Relaxed structures: FeCo5Ge3

One point defect at a time was put into FeCo5Ge3: Ge-on-Fe antisite; Fe-on-Co antisite (14-fold site); Ge-on-Co antisite (14-fold site). The perfect cell has 36 atoms. Its lattice was held, and the atoms relaxed.

FeCo5Ge3 (P63/mcm), spin-polarized, relaxed in r2SCAN:
{"group": "P6_3/mcm", "cell": {"a": 7.037, "c": 4.91}, "sites": [["Co", "4d", "1/3", "2/3", 0], ["Co", "6g", 0, 0.3076, 0.25], ["Fe", "2b", 0, 0, 0], ["Ge", "6g", 0, 0.3598, 0.75]]}

FeCo5Ge3 (P63/mcm), spin-polarized, relaxed in PBEsol:
{"group": "P6_3/mcm", "cell": {"a": 6.881, "c": 4.953}, "sites": [["Co", "4d", "1/3", "2/3", 0], ["Co", "6g", 0, 0.317, 0.25], ["Fe", "2b", 0, 0, 0], ["Ge", "6g", 0, 0.3517, 0.75]]}

A neutral Ge-on-Fe antisite in FeCo5Ge3 (P63/mcm), 36-atom cell, spin-polarized, relaxed in r2SCAN:
{"group": "P-31m", "cell": {"a": 7.037, "c": 9.82}, "sites": [["Co", "2c", "1/3", "2/3", 0], ["Co", "2d", "1/3", "2/3", 0.5], ["Co", "4h", "1/3", "2/3", 0.25], ["Co", "6k", 0, 0.2923, 0.1207], ["Co", "6k", 0, 0.3105, 0.6294], ["Fe", "1b", 0, 0, 0.5], ["Fe", "2e", 0, 0, 0.2558], ["Ge", "1a", 0, 0, 0], ["Ge", "6k", 0, 0.3571, 0.377], ["Ge", "6k", 0, 0.3763, 0.872]]}

A neutral Ge-on-Fe antisite in FeCo5Ge3 (P63/mcm), 36-atom cell, spin-polarized, relaxed in PBEsol:
{"group": "P-31m", "cell": {"a": 6.881, "c": 9.907}, "sites": [["Co", "2c", "1/3", "2/3", 0], ["Co", "2d", "1/3", "2/3", 0.5], ["Co", "4h", "1/3", "2/3", 0.2498], ["Co", "6k", 0, 0.2994, 0.1218], ["Co", "6k", 0, 0.3203, 0.6262], ["Fe", "1b", 0, 0, 0.5], ["Fe", "2e", 0, 0, 0.2556], ["Ge", "1a", 0, 0, 0], ["Ge", "6k", 0, 0.3487, 0.3764], ["Ge", "6k", 0, 0.3705, 0.8706]]}

A neutral Fe-on-Co antisite (14-fold site) in FeCo5Ge3 (P63/mcm), 36-atom cell, spin-polarized, relaxed in r2SCAN:
{"group": "P312", "cell": {"a": 7.037, "c": 9.82}, "sites": [["Co", "1d", "1/3", "2/3", 0.5], ["Co", "1e", "2/3", "1/3", 0], ["Co", "1f", "2/3", "1/3", 0.5], ["Co", "2h", "1/3", "2/3", 0.2496], ["Co", "2i", "2/3", "1/3", 0.2498], ["Co", "6l", 0.0058, 0.3311, 0.0918], ["Co", "6l", 0.3253, 0.0008, 0.5946], ["Fe", "1a", 0, 0, 0], ["Fe", "1b", 0, 0, 0.5], ["Fe", "1c", "1/3", "2/3", 0], ["Fe", "2g", 0, 0, 0.2506], ["Ge", "6l", 0.0012, 0.3456, 0.3516], ["Ge", "6l", 0.3442, 0.0061, 0.8484]]}

A neutral Fe-on-Co antisite (14-fold site) in FeCo5Ge3 (P63/mcm), 36-atom cell, spin-polarized, relaxed in PBEsol:
{"group": "P312", "cell": {"a": 6.881, "c": 9.907}, "sites": [["Co", "1d", "1/3", "2/3", 0.5], ["Co", "1e", "2/3", "1/3", 0], ["Co", "1f", "2/3", "1/3", 0.5], ["Co", "2h", "1/3", "2/3", 0.2486], ["Co", "2i", "2/3", "1/3", 0.2503], ["Co", "6l", 0.0078, 0.3256, 0.1206], ["Co", "6l", 0.3181, 0.0008, 0.6234], ["Fe", "1a", 0, 0, 0], ["Fe", "1b", 0, 0, 0.5], ["Fe", "1c", "1/3", "2/3", 0], ["Fe", "2g", 0, 0, 0.2498], ["Ge", "6l", 0.0011, 0.3515, 0.3735], ["Ge", "6l", 0.3514, 0.0097, 0.8704]]}

A neutral Ge-on-Co antisite (14-fold site) in FeCo5Ge3 (P63/mcm), 36-atom cell, spin-polarized, relaxed in r2SCAN:
{"group": "P312", "cell": {"a": 7.037, "c": 9.82}, "sites": [["Co", "1d", "1/3", "2/3", 0.5], ["Co", "1e", "2/3", "1/3", 0], ["Co", "1f", "2/3", "1/3", 0.5], ["Co", "2h", "1/3", "2/3", 0.2464], ["Co", "2i", "2/3", "1/3", 0.2507], ["Co", "6l", 0.0116, 0.339, 0.091], ["Co", "6l", 0.328, 0.0028, 0.5934], ["Fe", "1a", 0, 0, 0], ["Fe", "1b", 0, 0, 0.5], ["Fe", "2g", 0, 0, 0.251], ["Ge", "1c", "1/3", "2/3", 0], ["Ge", "6l", 0.0053, 0.3468, 0.3502], ["Ge", "6l", 0.3425, 0.0164, 0.8462]]}

A neutral Ge-on-Co antisite (14-fold site) in FeCo5Ge3 (P63/mcm), 36-atom cell, spin-polarized, relaxed in PBEsol:
{"group": "P312", "cell": {"a": 6.881, "c": 9.907}, "sites": [["Co", "1d", "1/3", "2/3", 0.5], ["Co", "1e", "2/3", "1/3", 0], ["Co", "1f", "2/3", "1/3", 0.5], ["Co", "2h", "1/3", "2/3", 0.2514], ["Co", "2i", "2/3", "1/3", 0.251], ["Co", "6l", 0.0301, 0.3522, 0.1115], ["Co", "6l", 0.3224, 0.003, 0.6197], ["Fe", "1a", 0, 0, 0], ["Fe", "1b", 0, 0, 0.5], ["Fe", "2g", 0, 0, 0.2491], ["Ge", "1c", "1/3", "2/3", 0], ["Ge", "6l", 0.0045, 0.3501, 0.3696], ["Ge", "6l", 0.3467, 0.0326, 0.8631]]}
